Crystal record: KYCuO3 (Imm2)

This crystal was modelled from KScCuO3 (Imm2; itself made from Sr2CuO3 by substitution) by replacing Sc by Y.

Method
We optimised the atoms and lattice with plane-wave PBEsol, keeping the symmetry. For comparison we relaxed it with the machine-learned potential SevenNet-0.

Computing times, on virtual CPUs of a shared Intel Xeon (Granite Rapids) server
Method | k-points | One run
PBEsol | 11×11×11 | 3.6 min on 1 CPU
r2SCAN | 11×11×11 | 94 s on 2 CPUs
SevenNet-0 | n/a | under 1 s on 1 CPU
One run is the wall time to compute the 6-atom cell from scratch, at fixed geometry with those k-points, plus any analysis of its bands, orbitals and charges, which differs between methods.

A machine-learned potential finds that this structure, once disturbed, distorts and gains at least 66 meV per atom. The density of states is a broadened average over interpolated bands, and can be 20% or more from the value at the Fermi level itself.

Structure
The crystal is orthorhombic (Imm2). Its primitive cell in JSON:
{"lattice_angstrom": [[-3.3712, 0.0, 0.0], [0.0, 3.9038, 0.0], [1.6856, -1.9519, -5.9835]], "species": ["O", "O", "O", "K", "Y", "Cu"], "fractional": [[0.9804, 0.9804, 0.9607], [0.8498, 0.3498, 0.6996], [0.1706, 0.6706, 0.3412], [0.6439, 0.1439, 0.2879], [0.3469, 0.8469, 0.6939], [0.0084, 0.5084, 0.0167]]}

Properties
Property | PBEsol | SevenNet-0
Formation energy (eV/atom) | −1.929 | −1.888
Volume per atom (Å³) | 13.12 | 13.87
Density of states at E_F (states/eV per atom) | 0.16 | n/a

It has no band gap in PBEsol, and the states at the Fermi level are mainly O p and Cu d.

Stability
At 0 K, SevenNet-0 finds it unstable, with imaginary vibration at the zone centre (down to 171i cm⁻¹).